Relaxed structures: MgHg2Zn2Se5

Films of MgHg2Zn2Se5 with (100) faces were cut to different thicknesses. Each has the bulk's composition, and bare surfaces. Indices refer to the conventional cell of the ordered crystal (I-4m2). The in-plane lattice was held at the bulk's, and all atoms relaxed.

MgHg2Zn2Se5 (I-4m2), relaxed in r2SCAN+D4:
{"group": "I-4m2", "cell": {"a": 4.162, "c": 29.685}, "sites": [["Hg", "4e", 0, 0, 0.1051], ["Mg", "2b", 0, 0, 0.5], ["Se", "2c", 0, 0.5, 0.25], ["Se", "4f", 0, 0.5, 0.0497], ["Se", "4f", 0, 0.5, 0.6605], ["Zn", "4e", 0, 0, 0.2951]]}

The (100) surface of MgHg2Zn2Se5 (I-4m2), 4.2 Å film, relaxed in HSE06:
20
Lattice="4.192 0 0 0 29.7738 0 0 0 15.0774" pbc="T T F"
Se 0 1.21 6.087
Se 0 13.314 6.268
Se 0 19.205 6.31
Se 0 24.966 6.292
Se 0 7.207 6.555
Mg 2.096 0.241 7.078
Zn 2.096 23.998 7.097
Hg 2.096 12.111 7.214
Zn 2.096 6.229 7.338
Hg 2.096 18.057 7.341
Hg 0 3.17 7.736
Zn 0 21.116 7.74
Hg 0 26.998 7.864
Zn 0 9.111 7.981
Mg 0 15.128 7.999
Se 2.096 22.094 8.523
Se 2.096 4.318 8.767
Se 2.096 10.079 8.786
Se 2.096 28.201 8.81
Se 2.096 16.097 8.991

The (100) surface of MgHg2Zn2Se5 (I-4m2), 4.2 Å film, relaxed in PBEsol:
20
Lattice="4.1578 0 0 0 29.557 0 0 0 15.0774" pbc="T T F"
Se 0 1.198 6.062
Se 0 13.205 6.232
Se 0 19.071 6.315
Se 0 24.78 6.287
Se 0 7.158 6.557
Mg 2.079 0.244 7.11
Zn 2.079 23.827 7.105
Hg 2.079 12.021 7.219
Zn 2.079 6.191 7.348
Hg 2.079 17.922 7.365
Hg 0 3.144 7.712
Zn 0 20.97 7.73
Hg 0 26.799 7.859
Zn 0 9.049 7.972
Mg 0 15.023 7.967
Se 2.079 21.936 8.52
Se 2.079 4.292 8.762
Se 2.079 10.002 8.79
Se 2.079 27.983 8.846
Se 2.079 15.977 9.015

The (100) surface of MgHg2Zn2Se5 (I-4m2), 4.2 Å film, relaxed in r2SCAN:
20
Lattice="4.1777 0 0 0 29.7948 0 0 0 15.0774" pbc="T T F"
Se 0 1.206 6.081
Se 0 13.327 6.255
Se 0 19.243 6.307
Se 0 24.96 6.296
Se 0 7.209 6.561
Mg 2.089 0.245 7.09
Zn 2.089 24.008 7.107
Hg 2.089 12.108 7.22
Zn 2.089 6.243 7.346
Hg 2.089 18.079 7.358
Hg 0 3.181 7.719
Zn 0 21.141 7.731
Hg 0 27.006 7.857
Zn 0 9.111 7.97
Mg 0 15.143 7.987
Se 2.089 22.106 8.516
Se 2.089 4.346 8.77
Se 2.089 10.062 8.782
Se 2.089 28.224 8.822
Se 2.089 16.103 8.997

The (100) surface of MgHg2Zn2Se5 (I-4m2), 4.2 Å film, relaxed in r2SCAN+D4:
20
Lattice="4.1617 0 0 0 29.6882 0 0 0 15.0774" pbc="T T F"
Se 0 1.214 6.072
Se 0 13.281 6.258
Se 0 19.184 6.289
Se 0 24.861 6.282
Se 0 7.182 6.544
Mg 2.081 0.249 7.087
Zn 2.081 23.912 7.106
Hg 2.081 12.058 7.231
Zn 2.081 6.218 7.343
Hg 2.081 18.016 7.35
Hg 0 3.172 7.728
Zn 0 21.062 7.735
Hg 0 26.902 7.846
Zn 0 9.068 7.971
Mg 0 15.093 7.991
Se 2.081 22.026 8.534
Se 2.081 4.339 8.788
Se 2.081 10.017 8.795
Se 2.081 28.125 8.819
Se 2.081 16.059 9.005

The (100) surface of MgHg2Zn2Se5 (I-4m2), 6.2 Å film, relaxed in HSE06:
30
Lattice="4.192 0 0 0 29.7738 0 0 0 17.1547" pbc="T T F"
Se 0 1.426 6.218
Se 0 13.385 6.33
Se 0 25.101 6.278
Se 0 7.308 6.433
Se 0 19.679 6.395
Mg 2.096 0.194 6.777
Hg 2.096 12.004 6.92
Hg 2.096 18.276 6.928
Zn 2.096 24.033 6.89
Zn 2.096 6.19 6.954
Hg 0 2.654 8.577
Se 2.096 4.383 8.577
Zn 0 8.54 8.577
Se 2.096 9.962 8.577
Mg 0 14.677 8.577
Se 2.096 16.228 8.577
Zn 0 20.851 8.577
Se 2.096 22.278 8.577
Hg 0 26.458 8.577
Se 2.096 28.167 8.577
Zn 2.096 6.19 10.201
Hg 2.096 12.004 10.235
Hg 2.096 18.276 10.227
Zn 2.096 24.033 10.264
Mg 2.096 0.194 10.378
Se 0 7.308 10.722
Se 0 13.385 10.825
Se 0 19.679 10.759
Se 0 1.426 10.937
Se 0 25.101 10.877

The (100) surface of MgHg2Zn2Se5 (I-4m2), 6.2 Å film, relaxed in PBEsol:
30
Lattice="4.1578 0 0 0 29.557 0 0 0 17.1547" pbc="T T F"
Se 0 1.449 6.194
Se 0 13.271 6.325
Se 0 24.924 6.273
Se 0 7.238 6.444
Se 0 19.587 6.409
Mg 2.079 0.204 6.798
Zn 2.079 23.885 6.933
Zn 2.079 6.141 7.007
Hg 2.079 11.902 6.976
Hg 2.079 18.184 6.981
Hg 0 2.584 8.577
Se 2.079 4.319 8.577
Zn 0 8.432 8.577
Se 2.079 9.832 8.577
Mg 0 14.544 8.577
Se 2.079 16.111 8.577
Zn 0 20.718 8.577
Se 2.079 22.125 8.577
Hg 0 26.232 8.577
Se 2.079 27.941 8.577
Zn 2.079 6.141 10.147
Hg 2.079 11.902 10.179
Hg 2.079 18.184 10.174
Zn 2.079 23.885 10.222
Mg 2.079 0.204 10.357
Se 0 7.238 10.71
Se 0 19.587 10.746
Se 0 13.271 10.83
Se 0 24.924 10.881
Se 0 1.449 10.96

The (100) surface of MgHg2Zn2Se5 (I-4m2), 6.2 Å film, relaxed in r2SCAN:
30
Lattice="4.1777 0 0 0 29.7948 0 0 0 17.1547" pbc="T T F"
Se 0 1.423 6.198
Se 0 13.392 6.337
Se 0 25.11 6.265
Se 0 7.291 6.442
Se 0 19.747 6.406
Mg 2.089 0.191 6.772
Zn 2.089 24.068 6.908
Zn 2.089 6.191 6.984
Hg 2.089 11.995 6.954
Hg 2.089 18.325 6.961
Hg 0 2.619 8.577
Se 2.089 4.379 8.577
Zn 0 8.509 8.577
Se 2.089 9.917 8.577
Mg 0 14.688 8.577
Se 2.089 16.241 8.577
Zn 0 20.899 8.577
Se 2.089 22.318 8.577
Hg 0 26.452 8.577
Se 2.089 28.19 8.577
Zn 2.089 6.191 10.171
Hg 2.089 11.995 10.2
Hg 2.089 18.325 10.194
Zn 2.089 24.068 10.247
Mg 2.089 0.191 10.382
Se 0 7.291 10.713
Se 0 19.747 10.748
Se 0 13.392 10.817
Se 0 25.11 10.889
Se 0 1.423 10.957

The (100) surface of MgHg2Zn2Se5 (I-4m2), 6.2 Å film, relaxed in r2SCAN+D4:
30
Lattice="4.1617 0 0 0 29.6882 0 0 0 17.1547" pbc="T T F"
Se 0 1.421 6.192
Se 0 13.353 6.335
Se 0 25.026 6.258
Se 0 7.266 6.44
Se 0 19.691 6.404
Mg 2.081 0.183 6.77
Zn 2.081 23.983 6.905
Zn 2.081 6.161 6.984
Hg 2.081 11.949 6.956
Hg 2.081 18.262 6.962
Hg 0 2.594 8.577
Se 2.081 4.355 8.577
Zn 0 8.471 8.577
Se 2.081 9.879 8.577
Mg 0 14.635 8.577
Se 2.081 16.187 8.577
Zn 0 20.828 8.577
Se 2.081 22.244 8.577
Hg 0 26.345 8.577
Se 2.081 28.085 8.577
Zn 2.081 6.161 10.17
Hg 2.081 11.949 10.198
Hg 2.081 18.262 10.193
Zn 2.081 23.983 10.25
Mg 2.081 0.183 10.384
Se 0 7.266 10.715
Se 0 13.353 10.819
Se 0 19.691 10.751
Se 0 25.026 10.897
Se 0 1.421 10.963

The (100) surface of MgHg2Zn2Se5 (I-4m2), 8.3 Å film, relaxed in HSE06:
40
Lattice="4.192 0 0 0 29.7738 0 0 0 19.2321" pbc="T T F"
Se 0 13.389 6.114
Se 0 1.353 6.211
Se 0 24.995 6.327
Se 0 7.343 6.353
Se 0 19.647 6.377
Hg 2.096 12.096 6.885
Zn 2.096 6.319 7.024
Mg 2.096 0.257 7.057
Hg 2.096 18.294 7.077
Zn 2.096 23.989 7.076
Hg 0 2.946 8.258
Mg 0 14.77 8.257
Zn 0 8.736 8.356
Hg 0 26.552 8.427
Se 2.096 10.088 8.532
Zn 0 20.875 8.471
Se 2.096 16.23 8.63
Se 2.096 4.546 8.671
Se 2.096 22.244 8.738
Se 2.096 28.182 8.779
Se 0 7.357 10.494
Se 0 13.295 10.453
Se 0 1.343 10.602
Se 0 19.432 10.562
Se 0 24.975 10.7
Zn 2.096 5.988 10.761
Hg 2.096 11.665 10.806
Zn 2.096 23.623 10.876
Hg 2.096 17.832 10.974
Mg 2.096 29.657 10.975
Hg 0 3.407 12.155
Zn 0 9.102 12.156
Mg 0 15.144 12.175
Zn 0 21.206 12.208
Hg 0 26.983 12.347
Se 2.096 4.76 12.855
Se 2.096 10.108 12.905
Se 2.096 22.23 12.879
Se 2.096 16.24 13.021
Se 2.096 28.275 13.118

The (100) surface of MgHg2Zn2Se5 (I-4m2), 8.3 Å film, relaxed in PBEsol:
40
Lattice="4.1578 0 0 0 29.557 0 0 0 19.2321" pbc="T T F"
Se 0 13.25 6.094
Se 0 1.378 6.219
Se 0 24.804 6.327
Se 0 7.298 6.384
Se 0 19.512 6.393
Hg 2.079 11.986 6.939
Zn 2.079 6.302 7.091
Hg 2.079 18.172 7.145
Zn 2.079 23.835 7.112
Mg 2.079 0.311 7.152
Mg 0 14.632 8.231
Hg 0 2.946 8.266
Zn 0 8.649 8.388
Hg 0 26.339 8.43
Zn 0 20.733 8.463
Se 2.079 9.979 8.564
Se 2.079 4.534 8.709
Se 2.079 16.098 8.665
Se 2.079 22.078 8.735
Se 2.079 27.955 8.809
Se 0 13.176 10.423
Se 0 7.299 10.497
Se 0 19.313 10.523
Se 0 1.319 10.567
Se 0 24.758 10.668
Zn 2.079 5.954 10.769
Hg 2.079 11.56 10.803
Zn 2.079 23.427 10.844
Hg 2.079 17.725 10.966
Mg 2.079 29.41 11.001
Hg 0 3.393 12.087
Zn 0 9.057 12.12
Mg 0 15.09 12.08
Zn 0 21.08 12.141
Hg 0 26.764 12.293
Se 2.079 4.734 12.839
Se 2.079 22.077 12.848
Se 2.079 10.026 12.906
Se 2.079 16.156 13.013
Se 2.079 28.029 13.138

The (100) surface of MgHg2Zn2Se5 (I-4m2), 8.3 Å film, relaxed in r2SCAN:
40
Lattice="4.1777 0 0 0 29.7948 0 0 0 19.2321" pbc="T T F"
Se 0 13.391 6.109
Se 0 1.35 6.213
Se 0 24.987 6.319
Se 0 7.34 6.376
Se 0 19.696 6.38
Hg 2.089 12.093 6.918
Mg 2.089 0.265 7.088
Zn 2.089 6.339 7.066
Hg 2.089 18.33 7.116
Zn 2.089 24.01 7.09
Hg 0 2.961 8.245
Mg 0 14.778 8.244
Zn 0 8.724 8.371
Hg 0 26.548 8.423
Se 2.089 10.061 8.54
Zn 0 20.908 8.461
Se 2.089 16.236 8.635
Se 2.089 4.572 8.699
Se 2.089 22.264 8.734
Se 2.089 28.198 8.796
Se 0 13.3 10.436
Se 0 7.367 10.499
Se 0 19.469 10.534
Se 0 1.339 10.597
Se 0 24.958 10.692
Zn 2.089 6.011 10.771
Hg 2.089 11.65 10.809
Zn 2.089 23.622 10.861
Hg 2.089 17.859 10.987
Mg 2.089 29.675 10.988
Hg 0 3.433 12.116
Zn 0 9.112 12.142
Mg 0 15.162 12.144
Zn 0 21.236 12.166
Hg 0 26.991 12.314
Se 2.089 4.798 12.853
Se 2.089 10.089 12.914
Se 2.089 22.237 12.856
Se 2.089 16.247 13.019
Se 2.089 28.288 13.123

The (100) surface of MgHg2Zn2Se5 (I-4m2), 8.3 Å film, relaxed in r2SCAN+D4:
40
Lattice="4.1617 0 0 0 29.6882 0 0 0 19.2321" pbc="T T F"
Se 0 13.355 6.105
Se 0 1.34 6.206
Se 0 24.896 6.323
Se 0 7.312 6.367
Se 0 19.638 6.383
Hg 2.081 12.054 6.924
Mg 2.081 0.258 7.091
Zn 2.081 6.312 7.066
Hg 2.081 18.27 7.129
Zn 2.081 23.921 7.103
Hg 0 2.944 8.242
Mg 0 14.727 8.243
Zn 0 8.691 8.361
Hg 0 26.447 8.429
Se 2.081 10.025 8.538
Zn 0 20.835 8.47
Se 2.081 16.181 8.644
Se 2.081 4.552 8.699
Se 2.081 22.185 8.749
Se 2.081 28.096 8.806
Se 0 13.252 10.426
Se 0 7.341 10.483
Se 0 19.396 10.533
Se 0 1.337 10.588
Se 0 24.869 10.695
Zn 2.081 5.991 10.762
Hg 2.081 11.603 10.803
Zn 2.081 23.535 10.871
Hg 2.081 17.788 10.99
Mg 2.081 29.571 10.989
Hg 0 3.426 12.103
Zn 0 9.077 12.129
Mg 0 15.102 12.141
Zn 0 21.156 12.166
Hg 0 26.898 12.308
Se 2.081 4.794 12.849
Se 2.081 10.051 12.909
Se 2.081 22.156 12.865
Se 2.081 16.185 13.026
Se 2.081 28.199 13.127
